Relaxed structures from a DFT study of La on Mo's site in MoS2 (P63/mmc)

They can include metastable forms and reference structures, such as a clean host or a free molecule. Learned potentials proposed many of the starting structures, and made any amorphous part.

A periodic cell (LaMo17S36, charge -1), relaxed in r2SCAN+rVV10:
54
Lattice="9.5196 0 0 4.7598 8.2442 0 0 0 12.4361" pbc="T T T"
S 7.664 0.763 1.435
S 1.828 0.782 1.461
S 4.75 0.906 1.535
S 9.524 3.938 1.471
S 7.967 6.43 1.522
S 11.085 6.414 1.531
S 3.187 3.677 1.574
S 6.372 3.663 1.576
S 4.767 6.443 1.575
Mo 3.233 1.806 3.104
Mo 6.258 1.796 3.105
La 9.483 1.799 3.095
Mo 4.776 4.593 3.106
Mo 7.941 4.684 3.106
Mo 11.11 4.651 3.106
Mo 6.442 7.281 3.102
Mo 9.516 7.327 3.105
Mo 12.611 7.268 3.104
S 3.187 3.674 4.636
S 6.371 3.661 4.635
S 4.768 6.445 4.634
S 1.823 0.783 4.741
S 4.75 0.905 4.676
S 9.523 3.929 4.738
S 7.965 6.431 4.687
S 11.087 6.413 4.679
S 7.671 0.765 4.769
S 3.175 1.832 7.77
S 6.345 1.832 7.77
S 9.52 1.831 7.771
S 4.76 4.58 7.769
S 7.932 4.58 7.771
S 11.107 4.58 7.769
S 6.347 7.329 7.772
S 9.521 7.329 7.771
S 12.692 7.328 7.77
Mo 1.592 0.92 9.326
Mo 4.764 0.921 9.325
Mo 7.936 0.92 9.325
Mo 3.178 3.669 9.325
Mo 6.35 3.669 9.326
Mo 9.525 3.67 9.324
Mo 4.764 6.416 9.324
Mo 7.938 6.416 9.325
Mo 11.112 6.416 9.325
S 3.174 1.833 10.881
S 6.345 1.832 10.88
S 9.519 1.833 10.879
S 4.76 4.581 10.881
S 7.933 4.581 10.878
S 11.107 4.581 10.88
S 6.346 7.328 10.88
S 9.521 7.329 10.88
S 12.692 7.328 10.88

A periodic cell (LaMo17S36, charge -1, atomic moments summing to 1.7 μB), relaxed in r2SCAN+rVV10:
54
Lattice="9.5196 0 0 4.7598 8.2442 0 0 0 12.4361" pbc="T T T"
S 1.83 0.778 1.436
S 7.705 0.786 1.439
S 9.521 3.951 1.439
S 4.769 0.895 1.506
S 7.958 6.43 1.529
S 11.09 6.436 1.509
S 3.144 3.651 1.577
S 6.363 3.661 1.576
S 4.762 6.426 1.575
Mo 3.272 1.77 3.106
Mo 6.254 1.787 3.106
La 9.528 1.837 3.1
Mo 4.751 4.573 3.106
Mo 7.926 4.685 3.107
Mo 11.101 4.699 3.106
Mo 6.426 7.269 3.104
Mo 9.526 7.334 3.106
Mo 12.612 7.27 3.106
S 3.145 3.65 4.635
S 6.363 3.66 4.635
S 4.763 6.426 4.636
S 4.769 0.894 4.706
S 7.957 6.43 4.683
S 11.091 6.435 4.703
S 1.827 0.779 4.771
S 7.709 0.788 4.77
S 9.521 3.946 4.772
S 3.175 1.833 7.771
S 6.346 1.833 7.77
S 9.52 1.832 7.767
S 4.759 4.58 7.765
S 7.929 4.58 7.771
S 11.108 4.58 7.77
S 6.344 7.326 7.772
S 9.519 7.329 7.77
S 12.694 7.328 7.769
Mo 1.59 0.919 9.324
Mo 4.763 0.92 9.325
Mo 7.937 0.92 9.324
Mo 3.178 3.668 9.324
Mo 6.346 3.668 9.324
Mo 9.523 3.668 9.323
Mo 4.762 6.412 9.323
Mo 7.935 6.415 9.324
Mo 11.11 6.415 9.323
S 3.174 1.833 10.878
S 6.346 1.833 10.878
S 9.52 1.833 10.88
S 4.76 4.579 10.883
S 7.93 4.58 10.876
S 11.108 4.581 10.876
S 6.344 7.325 10.877
S 9.52 7.327 10.878
S 12.694 7.327 10.877

A periodic cell (LaMo17S36, charge +1), relaxed in r2SCAN+rVV10:
54
Lattice="9.5196 0 0 4.7598 8.2442 0 0 0 12.4361" pbc="T T T"
S 1.944 0.697 1.409
S 7.624 0.738 1.414
S 9.512 4.069 1.414
S 4.767 0.884 1.518
S 11.081 6.439 1.519
S 3.083 3.611 1.611
S 6.345 3.659 1.602
S 4.755 6.417 1.603
S 7.974 6.433 1.565
La 9.556 1.845 2.839
Mo 6.236 1.77 3.125
Mo 4.707 4.55 3.137
Mo 7.921 4.681 3.11
Mo 6.433 7.262 3.114
Mo 9.534 7.336 3.147
Mo 12.582 7.261 3.129
Mo 3.312 1.752 3.163
Mo 11.103 4.743 3.157
S 6.361 3.662 4.645
S 4.764 6.43 4.647
S 1.769 0.816 4.711
S 7.796 0.837 4.688
S 3.116 3.632 4.687
S 9.524 3.869 4.704
S 7.953 6.42 4.713
S 4.795 0.889 4.769
S 11.095 6.455 4.768
S 3.171 1.826 7.749
S 6.348 1.826 7.749
S 4.757 4.577 7.745
S 7.934 4.575 7.748
S 11.104 4.577 7.748
S 9.521 7.328 7.749
S 12.691 7.33 7.749
S 9.52 1.829 7.752
S 6.346 7.331 7.751
Mo 1.59 0.92 9.306
Mo 4.764 0.919 9.299
Mo 7.937 0.919 9.303
Mo 3.177 3.666 9.296
Mo 6.349 3.666 9.296
Mo 9.523 3.668 9.3
Mo 4.763 6.414 9.294
Mo 7.937 6.415 9.295
Mo 11.109 6.415 9.296
S 4.759 4.578 10.85
S 7.927 4.582 10.847
S 11.108 4.583 10.848
S 6.343 7.322 10.848
S 12.693 7.324 10.85
S 3.176 1.835 10.851
S 6.342 1.834 10.851
S 9.518 1.834 10.86
S 9.519 7.327 10.851

A periodic cell (LaMo17S36, atomic moments summing to 0.9 μB), relaxed in r2SCAN+rVV10:
54
Lattice="9.5196 0 0 4.7598 8.2442 0 0 0 12.4361" pbc="T T T"
S 1.831 0.771 1.446
S 7.697 0.778 1.444
S 4.764 0.898 1.513
S 9.516 3.954 1.451
S 7.964 6.433 1.521
S 11.088 6.43 1.512
S 3.15 3.656 1.572
S 6.369 3.659 1.574
S 4.763 6.433 1.576
Mo 3.264 1.777 3.106
Mo 6.256 1.783 3.105
La 9.52 1.835 3.098
Mo 4.758 4.574 3.106
Mo 7.929 4.697 3.106
Mo 11.101 4.69 3.105
Mo 6.439 7.269 3.105
Mo 9.523 7.331 3.106
Mo 12.601 7.269 3.106
S 3.15 3.655 4.64
S 6.368 3.658 4.637
S 4.763 6.433 4.636
S 4.765 0.897 4.7
S 7.963 6.433 4.691
S 11.088 6.428 4.7
S 1.827 0.774 4.76
S 7.703 0.78 4.763
S 9.516 3.95 4.758
S 3.174 1.832 7.772
S 6.345 1.832 7.771
S 9.52 1.831 7.769
S 4.76 4.58 7.768
S 7.93 4.579 7.772
S 11.108 4.58 7.771
S 6.346 7.327 7.774
S 9.52 7.329 7.771
S 12.693 7.327 7.772
Mo 1.59 0.92 9.326
Mo 4.763 0.92 9.325
Mo 7.936 0.92 9.324
Mo 3.178 3.668 9.324
Mo 6.348 3.668 9.325
Mo 9.523 3.668 9.322
Mo 4.763 6.413 9.324
Mo 7.936 6.415 9.324
Mo 11.11 6.416 9.324
S 3.174 1.834 10.877
S 6.345 1.833 10.877
S 9.519 1.833 10.88
S 4.759 4.58 10.88
S 7.931 4.58 10.874
S 11.107 4.581 10.875
S 6.344 7.326 10.876
S 9.52 7.329 10.877
S 12.693 7.327 10.876

A periodic cell (LaMo17S36, charge -2, atomic moments summing to 0.8 μB), relaxed in r2SCAN+rVV10:
54
Lattice="9.5196 0 0 4.7598 8.2442 0 0 0 12.4361" pbc="T T T"
S 1.813 0.792 1.436
S 7.69 0.781 1.422
S 9.521 3.917 1.444
S 4.753 0.907 1.529
S 7.959 6.426 1.526
S 11.088 6.414 1.53
S 3.183 3.673 1.573
S 6.366 3.663 1.572
S 4.765 6.441 1.573
Mo 3.237 1.808 3.105
Mo 6.261 1.799 3.105
La 9.504 1.813 3.102
Mo 4.775 4.594 3.105
Mo 11.113 4.648 3.106
Mo 7.935 4.675 3.106
Mo 6.434 7.28 3.105
Mo 9.517 7.328 3.106
Mo 12.615 7.272 3.105
S 3.183 3.672 4.638
S 6.365 3.662 4.638
S 4.766 6.44 4.638
S 4.753 0.905 4.682
S 7.959 6.426 4.684
S 11.089 6.413 4.681
S 1.811 0.792 4.771
S 7.693 0.781 4.786
S 9.521 3.913 4.767
S 3.175 1.834 7.769
S 6.345 1.834 7.769
S 9.52 1.832 7.766
S 4.76 4.582 7.763
S 7.931 4.58 7.769
S 11.108 4.58 7.768
S 6.345 7.327 7.77
S 9.52 7.33 7.768
S 12.694 7.328 7.768
Mo 1.591 0.92 9.325
Mo 4.763 0.921 9.325
Mo 7.936 0.919 9.324
Mo 3.179 3.669 9.324
Mo 6.346 3.668 9.324
Mo 9.523 3.668 9.324
Mo 4.762 6.413 9.324
Mo 7.935 6.415 9.324
Mo 11.11 6.415 9.323
S 3.174 1.834 10.881
S 6.346 1.833 10.88
S 9.52 1.832 10.882
S 4.761 4.58 10.885
S 7.931 4.58 10.878
S 11.109 4.581 10.879
S 6.345 7.326 10.879
S 9.521 7.328 10.88
S 12.694 7.327 10.879

A periodic cell (LaMo17S36, charge -3), relaxed in r2SCAN+rVV10:
54
Lattice="9.5196 0 0 4.7598 8.2442 0 0 0 12.4361" pbc="T T T"
S 1.785 0.795 1.431
S 7.699 0.786 1.425
S 9.509 3.897 1.432
S 4.745 0.896 1.529
S 7.928 6.413 1.549
S 11.079 6.415 1.534
S 3.154 3.656 1.584
S 6.339 3.655 1.578
S 4.747 6.417 1.582
Mo 3.225 1.783 3.115
Mo 6.252 1.792 3.112
La 9.49 1.812 3.124
Mo 4.748 4.576 3.114
Mo 7.915 4.64 3.112
Mo 11.087 4.648 3.113
Mo 6.389 7.281 3.116
Mo 9.504 7.322 3.112
Mo 12.611 7.268 3.115
S 3.154 3.655 4.644
S 6.341 3.655 4.645
S 4.747 6.416 4.649
S 4.747 0.893 4.696
S 7.93 6.411 4.676
S 11.078 6.414 4.692
S 1.791 0.789 4.804
S 7.695 0.781 4.809
S 9.509 3.905 4.8
S 3.176 1.834 7.775
S 6.346 1.834 7.775
S 9.521 1.834 7.772
S 4.761 4.582 7.766
S 7.929 4.58 7.775
S 11.109 4.582 7.773
S 6.344 7.327 7.776
S 9.519 7.33 7.773
S 12.695 7.33 7.772
Mo 1.591 0.919 9.331
Mo 4.764 0.92 9.333
Mo 7.937 0.92 9.331
Mo 3.181 3.669 9.332
Mo 6.345 3.667 9.331
Mo 9.523 3.669 9.331
Mo 4.761 6.411 9.332
Mo 7.935 6.415 9.331
Mo 11.111 6.416 9.33
S 3.175 1.833 10.89
S 6.349 1.832 10.891
S 9.521 1.833 10.89
S 4.762 4.58 10.897
S 7.93 4.579 10.887
S 11.109 4.581 10.887
S 6.344 7.326 10.888
S 9.52 7.327 10.89
S 12.695 7.327 10.888

A periodic cell (LaMo37S76, charge -1, atomic moments summing to 1.7 μB), relaxed in r2SCAN+rVV10:
114
Lattice="-11.1062 -8.2442 0 1.5866 -13.7404 0 -3.1732 -5.4962 12.4361" pbc="T T T"
S -9.524 -17.958 1.453
S -4.795 -15.616 1.545
S -1.668 -15.647 1.545
S -7.919 -15.451 1.536
S -0.263 -12.99 1.472
S -3.263 -12.877 1.541
S -9.526 -12.772 1.545
S -6.337 -12.824 1.538
S -7.85 -10.14 1.544
S -4.705 -10.096 1.543
S -9.242 -7.497 1.468
S -6.234 -7.38 1.54
S -3.134 -7.34 1.549
S -0.02 -7.198 1.537
S -4.793 -4.615 1.546
S -1.608 -4.543 1.548
S -6.399 -18.356 1.588
S -11.109 -10.055 1.573
S -1.535 -10.102 1.586
Mo -6.201 -20.247 3.108
La -9.51 -20.118 3.104
Mo -4.79 -17.44 3.109
Mo -7.927 -17.223 3.109
Mo -0.101 -14.754 3.108
Mo -3.234 -14.705 3.109
Mo -9.524 -14.574 3.109
Mo -6.336 -14.628 3.11
Mo -1.713 -11.993 3.109
Mo -11.119 -11.881 3.109
Mo -7.901 -11.927 3.109
Mo -4.778 -11.922 3.109
Mo -9.417 -9.259 3.108
Mo -6.273 -9.201 3.109
Mo -3.134 -9.174 3.109
Mo -0.014 -8.975 3.109
Mo -4.711 -6.439 3.109
Mo -1.595 -6.354 3.109
Mo -3.227 -3.701 3.109
S -6.4 -18.356 4.63
S -11.109 -10.055 4.644
S -1.535 -10.102 4.632
S -7.658 -21.236 4.746
S -3.206 -18.355 4.673
S -4.794 -15.616 4.674
S -1.667 -15.646 4.673
S -7.92 -15.452 4.683
S -11.126 -15.443 4.681
S -0.26 -12.988 4.743
S -3.263 -12.877 4.677
S -9.526 -12.772 4.673
S -6.337 -12.824 4.68
S -7.85 -10.139 4.674
S -4.705 -10.096 4.675
S -6.235 -7.38 4.678
S -3.134 -7.34 4.67
S -1.608 -4.543 4.671
S -9.524 -17.962 4.762
S -11.108 -22.906 7.77
S -9.519 -20.152 7.759
S -6.341 -20.15 7.769
S -11.111 -17.4 7.769
S -7.928 -17.401 7.769
S -4.757 -17.406 7.774
S -1.587 -17.406 7.782
S -12.694 -14.652 7.776
S -9.52 -14.655 7.772
S -6.344 -14.656 7.772
S -3.171 -14.658 7.773
S -11.109 -11.91 7.774
S -7.933 -11.909 7.772
S -4.76 -11.907 7.771
S -1.59 -11.906 7.767
S -9.52 -9.165 7.767
S -6.346 -9.159 7.77
S -3.172 -9.158 7.77
S -4.758 -6.409 7.776
Mo -9.518 -23.816 9.326
Mo -11.106 -21.068 9.319
Mo -7.932 -21.069 9.318
Mo -12.694 -18.32 9.326
Mo -9.519 -18.319 9.318
Mo -6.346 -18.32 9.328
Mo -3.174 -18.32 9.336
Mo -11.106 -15.571 9.328
Mo -7.932 -15.571 9.327
Mo -4.76 -15.572 9.327
Mo -1.586 -15.571 9.334
Mo -12.692 -12.824 9.336
Mo -9.519 -12.823 9.329
Mo -6.345 -12.824 9.327
Mo -3.173 -12.823 9.326
Mo -7.933 -10.076 9.325
Mo -4.759 -10.075 9.326
Mo -6.346 -7.328 9.327
Mo -3.173 -7.329 9.328
S -11.101 -22.895 10.881
S -7.933 -22.898 10.88
S -12.69 -20.153 10.879
S -9.518 -20.151 10.872
S -6.349 -20.154 10.88
S -11.104 -17.407 10.879
S -7.936 -17.405 10.879
S -4.764 -17.402 10.886
S -1.587 -17.403 10.895
S -12.692 -14.661 10.886
S -9.518 -14.656 10.883
S -6.345 -14.656 10.884
S -3.177 -14.653 10.884
S -11.102 -11.905 10.886
S -7.931 -11.907 10.882
S -4.759 -11.906 10.882
S -6.347 -9.161 10.881
S -3.173 -9.161 10.884
S -4.76 -6.417 10.886

A periodic cell (LaMo37S76, atomic moments summing to 0.9 μB), relaxed in r2SCAN+rVV10:
114
Lattice="-11.1062 -8.2442 0 1.5866 -13.7404 0 -3.1732 -5.4962 12.4361" pbc="T T T"
S -9.51 -17.987 1.479
S -1.694 -15.661 1.538
S -4.802 -15.608 1.543
S -7.916 -15.454 1.544
S -0.315 -13.009 1.47
S -3.29 -12.874 1.536
S -9.532 -12.763 1.541
S -6.349 -12.816 1.537
S -7.836 -10.135 1.54
S -4.701 -10.085 1.543
S -9.229 -7.478 1.482
S -6.225 -7.367 1.545
S -3.122 -7.338 1.545
S -0.012 -7.2 1.539
S -4.783 -4.617 1.546
S -1.595 -4.539 1.547
S -6.372 -18.338 1.578
S -1.531 -10.105 1.585
S -11.111 -10.015 1.585
La -9.547 -20.164 3.101
Mo -6.196 -20.213 3.108
Mo -4.782 -17.432 3.109
Mo -7.913 -17.247 3.107
Mo -0.16 -14.763 3.108
Mo -3.246 -14.704 3.109
Mo -9.521 -14.567 3.108
Mo -6.338 -14.617 3.109
Mo -1.752 -11.992 3.108
Mo -11.115 -11.864 3.109
Mo -7.913 -11.919 3.109
Mo -4.79 -11.912 3.109
Mo -9.374 -9.234 3.108
Mo -6.267 -9.193 3.109
Mo -3.125 -9.169 3.109
Mo 0.006 -8.984 3.108
Mo -4.695 -6.438 3.109
Mo -1.587 -6.355 3.109
Mo -3.219 -3.704 3.109
S -6.373 -18.338 4.639
S -1.53 -10.104 4.631
S -11.112 -10.016 4.631
S -7.647 -21.216 4.732
S -3.196 -18.356 4.672
S -9.51 -17.992 4.733
S -1.693 -15.66 4.68
S -4.802 -15.608 4.675
S -7.917 -15.455 4.673
S -11.118 -15.445 4.678
S -0.31 -13.007 4.743
S -3.289 -12.874 4.681
S -9.533 -12.764 4.676
S -6.35 -12.816 4.681
S -7.837 -10.134 4.678
S -4.7 -10.085 4.676
S -6.226 -7.366 4.673
S -3.122 -7.338 4.673
S -1.595 -4.539 4.671
S -11.109 -22.906 7.772
S -9.519 -20.152 7.759
S -6.341 -20.15 7.767
S -11.109 -17.399 7.767
S -7.928 -17.399 7.767
S -4.756 -17.405 7.774
S -1.586 -17.405 7.783
S -12.693 -14.651 7.776
S -9.519 -14.654 7.772
S -6.343 -14.655 7.773
S -3.17 -14.657 7.776
S -11.108 -11.908 7.775
S -7.933 -11.909 7.772
S -4.759 -11.907 7.772
S -1.59 -11.906 7.769
S -9.519 -9.164 7.767
S -6.345 -9.159 7.77
S -3.171 -9.157 7.771
S -4.757 -6.409 7.775
Mo -9.518 -23.815 9.327
Mo -11.106 -21.068 9.319
Mo -7.931 -21.068 9.318
Mo -12.692 -18.319 9.325
Mo -9.519 -18.318 9.316
Mo -6.346 -18.32 9.325
Mo -3.174 -18.32 9.336
Mo -11.105 -15.57 9.327
Mo -7.931 -15.57 9.326
Mo -4.759 -15.572 9.328
Mo -1.586 -15.571 9.335
Mo -12.691 -12.823 9.336
Mo -9.518 -12.823 9.327
Mo -6.345 -12.823 9.327
Mo -3.173 -12.823 9.327
Mo -7.932 -10.075 9.325
Mo -4.758 -10.074 9.325
Mo -6.345 -7.327 9.326
Mo -3.171 -7.327 9.329
S -11.101 -22.894 10.882
S -7.932 -22.897 10.879
S -12.689 -20.152 10.879
S -9.518 -20.15 10.87
S -6.348 -20.153 10.877
S -11.103 -17.406 10.877
S -7.935 -17.404 10.876
S -4.765 -17.403 10.884
S -1.586 -17.404 10.894
S -12.69 -14.66 10.886
S -9.518 -14.655 10.882
S -6.345 -14.655 10.883
S -3.175 -14.652 10.885
S -11.1 -11.905 10.886
S -7.931 -11.906 10.881
S -4.759 -11.905 10.881
S -6.346 -9.16 10.88
S -3.172 -9.159 10.882
S -4.761 -6.417 10.885

A periodic cell (LaMo37S76, charge -2, atomic moments summing to 0.8 μB), relaxed in r2SCAN+rVV10:
114
Lattice="-11.1062 -8.2442 0 1.5866 -13.7404 0 -3.1732 -5.4962 12.4361" pbc="T T T"
S -9.509 -17.987 1.47
S -4.788 -15.597 1.546
S -1.666 -15.637 1.544
S -7.911 -15.458 1.544
S -0.267 -12.979 1.469
S -3.257 -12.859 1.544
S -9.518 -12.764 1.546
S -6.334 -12.816 1.536
S -7.835 -10.129 1.544
S -4.699 -10.085 1.546
S -9.226 -7.479 1.471
S -6.226 -7.362 1.544
S -3.118 -7.325 1.549
S -0.006 -7.204 1.544
S -4.776 -4.606 1.548
S -1.592 -4.53 1.548
S -6.366 -18.334 1.582
S -1.541 -10.082 1.582
S -11.099 -10.029 1.582
Mo -6.194 -20.205 3.109
La -9.507 -20.143 3.108
Mo -4.773 -17.422 3.109
Mo -7.905 -17.25 3.109
Mo -3.227 -14.691 3.109
Mo -0.112 -14.739 3.109
Mo -9.513 -14.57 3.109
Mo -6.332 -14.614 3.109
Mo -1.708 -11.958 3.109
Mo -11.106 -11.865 3.109
Mo -7.893 -11.918 3.109
Mo -4.778 -11.915 3.109
Mo -9.39 -9.238 3.109
Mo -6.264 -9.187 3.109
Mo -3.126 -9.159 3.109
Mo -0.005 -9 3.109
Mo -4.696 -6.432 3.109
Mo -1.578 -6.343 3.109
Mo -3.213 -3.687 3.109
S -6.366 -18.334 4.636
S -1.541 -10.082 4.636
S -11.099 -10.03 4.636
S -7.641 -21.219 4.746
S -3.189 -18.346 4.67
S -9.509 -17.988 4.747
S -4.788 -15.597 4.673
S -1.666 -15.637 4.674
S -7.911 -15.458 4.674
S -11.112 -15.448 4.674
S -0.266 -12.979 4.748
S -3.256 -12.859 4.674
S -9.518 -12.764 4.671
S -6.335 -12.815 4.682
S -7.835 -10.129 4.674
S -4.699 -10.085 4.673
S -6.226 -7.362 4.674
S -3.118 -7.325 4.67
S -1.592 -4.53 4.67
S -11.108 -22.906 7.77
S -9.519 -20.152 7.759
S -6.341 -20.149 7.768
S -11.11 -17.4 7.768
S -7.928 -17.401 7.768
S -4.757 -17.405 7.774
S -1.587 -17.406 7.781
S -12.693 -14.652 7.775
S -9.52 -14.655 7.771
S -6.344 -14.656 7.772
S -3.171 -14.658 7.773
S -11.108 -11.909 7.773
S -7.933 -11.909 7.772
S -4.76 -11.907 7.772
S -1.59 -11.906 7.768
S -9.52 -9.164 7.766
S -6.346 -9.158 7.769
S -3.172 -9.158 7.77
S -4.758 -6.409 7.775
Mo -9.518 -23.816 9.326
Mo -11.106 -21.068 9.319
Mo -7.931 -21.068 9.319
Mo -12.693 -18.319 9.326
Mo -9.519 -18.319 9.318
Mo -6.345 -18.319 9.328
Mo -3.173 -18.32 9.337
Mo -11.106 -15.571 9.328
Mo -7.932 -15.571 9.327
Mo -4.759 -15.572 9.328
Mo -1.586 -15.571 9.334
Mo -12.692 -12.823 9.336
Mo -9.519 -12.823 9.328
Mo -6.345 -12.823 9.328
Mo -3.173 -12.823 9.327
Mo -7.933 -10.075 9.325
Mo -4.759 -10.074 9.327
Mo -6.346 -7.327 9.327
Mo -3.172 -7.328 9.329
S -11.101 -22.895 10.883
S -7.932 -22.898 10.881
S -12.69 -20.153 10.881
S -9.518 -20.152 10.873
S -6.349 -20.154 10.882
S -11.104 -17.406 10.879
S -7.936 -17.404 10.88
S -4.763 -17.402 10.888
S -1.586 -17.403 10.896
S -12.692 -14.66 10.888
S -9.519 -14.656 10.884
S -6.346 -14.655 10.885
S -3.175 -14.653 10.886
S -11.102 -11.904 10.887
S -7.931 -11.906 10.883
S -4.759 -11.906 10.883
S -6.347 -9.161 10.882
S -3.173 -9.16 10.885
S -4.76 -6.417 10.888

A periodic cell (LaMo37S76, charge -3), relaxed in r2SCAN+rVV10:
114
Lattice="-11.1062 -8.2442 0 1.5866 -13.7404 0 -3.1732 -5.4962 12.4361" pbc="T T T"
S -9.526 -18.019 1.45
S -0.268 -12.981 1.45
S -4.804 -15.605 1.548
S -1.673 -15.638 1.543
S -7.932 -15.484 1.544
S -3.261 -12.867 1.543
S -9.532 -12.779 1.548
S -6.352 -12.827 1.539
S -7.863 -10.129 1.544
S -4.721 -10.097 1.548
S -9.262 -7.48 1.451
S -6.259 -7.369 1.545
S -0.019 -7.23 1.544
S -1.607 -4.545 1.55
S -6.381 -18.345 1.583
S -1.559 -10.093 1.583
S -11.115 -10.043 1.582
S -3.138 -7.337 1.551
S -4.792 -4.615 1.551
La -9.526 -20.154 3.116
Mo -6.221 -20.207 3.111
Mo -4.788 -17.432 3.11
Mo -7.919 -17.274 3.111
Mo -3.239 -14.699 3.109
Mo -0.117 -14.748 3.11
Mo -9.529 -14.588 3.11
Mo -6.355 -14.628 3.11
Mo -1.718 -11.961 3.11
Mo -11.122 -11.879 3.109
Mo -7.91 -11.923 3.11
Mo -4.791 -11.929 3.11
Mo -9.42 -9.246 3.11
Mo -6.288 -9.196 3.11
Mo -3.146 -9.171 3.11
Mo -0.025 -9.023 3.11
Mo -4.718 -6.445 3.11
Mo -1.59 -6.359 3.11
Mo -3.228 -3.693 3.109
S -6.381 -18.344 4.638
S -1.559 -10.094 4.637
S -11.116 -10.043 4.637
S -3.204 -18.355 4.669
S -4.803 -15.605 4.672
S -1.673 -15.638 4.675
S -11.126 -15.474 4.675
S -7.933 -15.483 4.676
S -3.261 -12.868 4.676
S -9.533 -12.779 4.671
S -6.352 -12.827 4.681
S -7.863 -10.13 4.676
S -4.721 -10.097 4.672
S -6.257 -7.37 4.676
S -3.138 -7.337 4.669
S -1.607 -4.545 4.669
S -7.67 -21.224 4.775
S -9.527 -18.013 4.775
S -0.274 -12.985 4.774
S -11.103 -22.904 7.769
S -9.516 -20.151 7.758
S -6.338 -20.146 7.767
S -11.107 -17.401 7.767
S -7.924 -17.401 7.767
S -4.753 -17.404 7.771
S -1.582 -17.404 7.778
S -12.689 -14.651 7.773
S -9.517 -14.653 7.769
S -6.341 -14.654 7.77
S -3.167 -14.656 7.771
S -11.104 -11.908 7.771
S -7.93 -11.907 7.771
S -4.756 -11.906 7.77
S -1.585 -11.904 7.768
S -9.517 -9.162 7.766
S -6.342 -9.157 7.768
S -3.17 -9.158 7.767
S -4.755 -6.407 7.773
Mo -9.514 -23.815 9.327
Mo -11.102 -21.067 9.32
Mo -7.928 -21.066 9.318
Mo -12.691 -18.318 9.327
Mo -9.515 -18.318 9.318
Mo -6.341 -18.317 9.329
Mo -3.169 -18.318 9.335
Mo -11.103 -15.571 9.326
Mo -7.929 -15.57 9.325
Mo -4.756 -15.57 9.326
Mo -1.582 -15.57 9.333
Mo -12.688 -12.822 9.335
Mo -9.516 -12.822 9.328
Mo -6.343 -12.822 9.326
Mo -3.169 -12.822 9.326
Mo -7.929 -10.073 9.325
Mo -4.756 -10.073 9.326
Mo -6.342 -7.325 9.326
Mo -3.169 -7.328 9.326
S -11.098 -22.895 10.883
S -7.928 -22.896 10.882
S -12.687 -20.152 10.881
S -9.514 -20.15 10.874
S -6.344 -20.152 10.882
S -11.101 -17.405 10.88
S -7.932 -17.402 10.88
S -4.758 -17.399 10.887
S -1.582 -17.402 10.895
S -12.69 -14.659 10.886
S -9.515 -14.655 10.883
S -6.343 -14.654 10.884
S -3.172 -14.653 10.885
S -11.099 -11.903 10.887
S -7.928 -11.905 10.882
S -4.756 -11.905 10.882
S -6.344 -9.158 10.882
S -3.17 -9.158 10.885
S -4.755 -6.414 10.886

A periodic cell (LaMo17S36, charge +1), relaxed in HSE06:
54
Lattice="9.5196 0 0 4.7598 8.2442 0 0 0 12.4361" pbc="T T T"
S 1.964 0.683 1.435
S 7.596 0.721 1.438
S 9.511 4.1 1.435
S 4.768 0.88 1.531
S 11.077 6.443 1.533
S 3.084 3.612 1.632
S 6.348 3.658 1.622
S 4.756 6.416 1.624
S 7.977 6.436 1.574
La 9.555 1.846 2.835
Mo 6.224 1.765 3.126
Mo 4.712 4.55 3.135
Mo 7.916 4.697 3.109
Mo 6.442 7.25 3.113
Mo 9.532 7.335 3.144
Mo 12.577 7.253 3.128
Mo 3.319 1.745 3.155
Mo 11.103 4.751 3.15
S 6.363 3.66 4.623
S 4.763 6.427 4.625
S 1.783 0.804 4.683
S 7.776 0.824 4.664
S 3.111 3.629 4.657
S 9.522 3.89 4.679
S 7.957 6.423 4.699
S 11.09 6.453 4.749
S 4.79 0.884 4.752
S 3.172 1.827 7.77
S 6.349 1.827 7.77
S 9.521 1.83 7.774
S 4.759 4.578 7.767
S 7.935 4.577 7.769
S 11.105 4.578 7.769
S 6.347 7.331 7.772
S 9.522 7.329 7.771
S 12.692 7.33 7.769
Mo 1.591 0.92 9.307
Mo 4.765 0.92 9.301
Mo 7.937 0.919 9.305
Mo 3.177 3.667 9.298
Mo 6.351 3.667 9.299
Mo 9.524 3.669 9.302
Mo 4.764 6.415 9.297
Mo 7.938 6.416 9.299
Mo 11.111 6.416 9.299
S 3.177 1.835 10.834
S 6.343 1.835 10.834
S 9.519 1.834 10.84
S 4.76 4.579 10.831
S 7.929 4.583 10.83
S 11.109 4.583 10.831
S 6.344 7.323 10.832
S 9.52 7.328 10.833
S 12.694 7.325 10.833

A periodic cell (LaMo17S36, net moment 1 μB), relaxed in HSE06:
54
Lattice="9.5196 0 0 4.7598 8.2442 0 0 0 12.4361" pbc="T T T"
S 1.849 0.757 1.467
S 7.676 0.765 1.465
S 4.762 0.893 1.531
S 9.516 3.981 1.47
S 7.966 6.434 1.536
S 11.084 6.432 1.53
S 3.151 3.655 1.594
S 6.368 3.658 1.596
S 4.762 6.431 1.597
Mo 3.268 1.774 3.106
Mo 6.245 1.78 3.106
La 9.514 1.832 3.099
Mo 4.755 4.573 3.106
Mo 7.923 4.705 3.106
Mo 11.106 4.697 3.106
Mo 6.444 7.26 3.105
Mo 9.521 7.329 3.106
Mo 12.597 7.264 3.106
S 3.152 3.654 4.618
S 6.368 3.657 4.615
S 4.763 6.431 4.615
S 1.845 0.759 4.74
S 7.68 0.767 4.743
S 4.763 0.892 4.681
S 9.516 3.975 4.74
S 7.966 6.434 4.677
S 11.085 6.431 4.682
S 3.175 1.833 7.791
S 6.346 1.833 7.791
S 9.521 1.832 7.789
S 4.761 4.581 7.788
S 7.931 4.581 7.791
S 11.109 4.581 7.791
S 6.347 7.327 7.792
S 9.52 7.33 7.791
S 12.694 7.328 7.791
Mo 1.592 0.92 9.325
Mo 4.765 0.921 9.324
Mo 7.938 0.92 9.324
Mo 3.179 3.669 9.324
Mo 6.35 3.669 9.324
Mo 9.524 3.669 9.323
Mo 4.764 6.415 9.324
Mo 7.937 6.416 9.324
Mo 11.111 6.417 9.323
S 3.175 1.834 10.858
S 6.346 1.833 10.857
S 9.52 1.834 10.859
S 4.76 4.581 10.859
S 7.932 4.581 10.855
S 11.108 4.582 10.856
S 6.346 7.327 10.857
S 9.521 7.329 10.857
S 12.694 7.328 10.857
